Trigonal Rb3ErP2O8 from first principles

The starting structure is a calculated one from the Open Quantum Materials Database.

Our DFT code relaxed the cell in PBEsol, with our DFT code's soft PAW datasets, plane waves to 420 eV, Gaussian smearing of 0.02 eV. A copy was also relaxed with the machine-learned potential SevenNet-0 and r2SCAN (VASP).

Computing times, on virtual CPUs of a shared AMD EPYC server
Method | k-points | One run
PBEsol (our DFT code) | 5×5×3 | 81 s on 1 CPU
r2SCAN (VASP) | 5×5×3 | not given
TPSSh (VASP) | 3×3×2 | not given
HSE06 (VASP) | 3×3×2 | not given
SevenNet-0 | n/a | under 1 s on 1 CPU
One run is the wall time to compute the 14-atom cell from scratch, at fixed geometry with those k-points, plus any analysis of its bands, orbitals and charges, which differs between methods.

PBEsol often misses the gap of magnetic compounds like this one. The formation energy's elemental references include orthorhombic P. PBEsol: Without U the 4f levels lie too near the Fermi level. r2SCAN: Without U the 4f levels lie too near the Fermi level. The spins were started parallel, and another order may lie lower.

Formation energy (eV/atom): PBEsol gives −2.585, SevenNet-0 gives −2.619, r2SCAN gives −2.873

At 0 K, SevenNet-0 finds a vibration that is very soft or unstable.

The crystal is trigonal (P-3m1). Its primitive cell in extended XYZ format, in Å:
14
Lattice="5.6855 0 0 -2.8427 4.9238 0 0 0 7.9875" pbc="T T T"
O 0 3.283 7.339
O 2.843 1.641 0.649
O -1.268 4.014 5.272
O 4.11 0.909 2.715
O 0 1.819 5.272
O 2.843 3.105 2.715
O 1.268 4.014 5.272
O 1.575 0.909 2.715
P 0 3.283 5.82
P 2.843 1.641 2.168
Rb 0 0 0
Rb 0 3.283 2.049
Rb 2.843 1.641 5.938
Er 0 0 3.994